Crystal record: HfZrPd4 (F-43m)

HfZrPd4 was modelled from HfZrNi4 (F-43m) by replacing Ni by Pd.

How was it computed?
We optimised the atoms and lattice with plane-wave r2SCAN in our DFT code, keeping the symmetry. We then ran the hybrid HSE06 (VASP) on the result. For comparison we relaxed it with PBEsol (our DFT code) and the machine-learned potential MACE-MPA-0.

Computing times, on virtual CPUs of a shared AMD EPYC server
Method | k-points | One run
r2SCAN (our DFT code) | 10×10×10 | 57 s on 1 CPU
r2SCAN (GPAW) | 10×10×10 | not given
PBEsol (our DFT code) | 10×10×10 | 37 s on 1 CPU
r2SCAN (our DFT code, second run) | 10×10×10 | 34 s on 1 CPU
TM (VASP) | 10×10×10 | not given
HSEsol (our DFT code) | 10×10×10 | 46 s on 16 CPUs
HSE06 (VASP) | 10×10×10 | not given
MACE-MPA-0 | n/a | under 1 s on 1 CPU
One run is the wall time to compute the 6-atom cell from scratch, at fixed geometry with those k-points, plus any analysis of its bands, orbitals and charges, which differs between methods. HSE06 (VASP) takes its exact exchange from every second k-point along each axis.

A machine-learned potential finds that this structure, once disturbed, distorts and gains at least 248 meV per atom. HSE06 tends to make a metal's bands too wide and its moments too large, so a GGA is often nearer to measurement. The density of states is a broadened average over interpolated bands, and can be 20% or more from the value at the Fermi level itself.

What does the calculation predict?
Property | Method and value
Formation energy (eV/atom) | r2SCAN gives −0.494, PBEsol gives −0.525, MACE-MPA-0 gives −0.460
Volume per atom (Å³) | r2SCAN gives 17.12, PBEsol gives 16.75, MACE-MPA-0 gives 17.44
Bulk modulus (GPa) | MACE-MPA-0 gives 161
Density of states at E_F (states/eV per atom) | r2SCAN gives 0.87, HSE06 gives 0.56, PBEsol gives 0.93
Highest phonon at Γ (cm⁻¹) | PBEsol gives 328, MACE-MPA-0 gives 314

It has no band gap in r2SCAN, and the states at the Fermi level are mainly Zr d, Hf d and Pd d. It has none in HSEsol or HSE06 either.

What is known of its stability?
At 0 K, PBEsol finds it unstable, with imaginary vibration at the zone centre (down to 82i cm⁻¹).

Where are the atoms?
The crystal is cubic (F-43m). Its primitive cell in fractional coordinates:
a, b, c = 5.257, 5.257, 5.257 Å; α, β, γ = 60°, 60°, 60°
Pd 0.375 0.8751 0.375
Pd 0.375 0.375 0.8751
Pd 0.375 0.375 0.375
Pd 0.8751 0.375 0.375
Zr 0.75 0.75 0.75
Hf 0 0 0